TiNbRh5Cu2Al5 (P4mm)

This crystal was modelled from Ti2Rh5Co2Al5 (P4mm; itself made from RhAl by substitution) by replacing Co by Cu, then replacing 50% of the Ti by Nb in an ordered pattern.

How was it computed?
The DFT code relaxed the cell in PBEsol, with the DFT code's soft PAW datasets, plane waves to 420 eV, Gaussian smearing of 0.1 eV. A copy was also relaxed with the machine-learned potential SevenNet-0.

Computing times, on virtual CPUs of a shared Intel Xeon (Granite Rapids) server
Method | k-points | One run
PBEsol | 11×11×2 | 2.5 min on 2 CPUs
r2SCAN | 11×11×2 | 1.9 min on 2 CPUs
SevenNet-0 | n/a | under 1 s on 1 CPU
One run is the wall time to compute the 14-atom cell from scratch, at fixed geometry with those k-points, plus any analysis of its bands, orbitals and charges, which differs between methods.

The density of states is a broadened average over interpolated bands, and can be 20% or more from the value at the Fermi level itself.

What does the calculation predict?
Formation energy (eV/atom): PBEsol gives −0.735, SevenNet-0 gives −0.759
Volume per atom (Å³): PBEsol gives 13.54, SevenNet-0 gives 13.98
Bulk modulus (GPa): SevenNet-0 gives 157
Density of states within 0.4 eV of E_F (states/eV per atom): PBEsol gives 0.46

It has no band gap in PBEsol.

What is known of its stability?
At 0 K, SevenNet-0 finds it unstable, with imaginary vibration in a supercell of 56 atoms (down to 61i cm⁻¹). Its PBEsol energy of mixing from Ti2Rh5Cu2Al5 and Nb2Rh5Cu2Al5 in the P4mm structure is +4 meV/atom.

Where are the atoms?
The crystal is tetragonal (P4mm). Its primitive cell in extended XYZ format, in Å:
14
Lattice="2.9214 0 0 0 2.9214 0 0 0 22.2162" pbc="T T T"
Al 0 0 0.02
Al 0 0 3.063
Al 0 0 6.078
Al 0 0 12.81
Al 0 0 19.181
Nb 0 0 9.432
Ti 0 0 16.011
Cu 1.461 1.461 4.554
Cu 1.461 1.461 17.736
Rh 1.461 1.461 1.556
Rh 1.461 1.461 7.543
Rh 1.461 1.461 11.306
Rh 1.461 1.461 14.388
Rh 1.461 1.461 20.727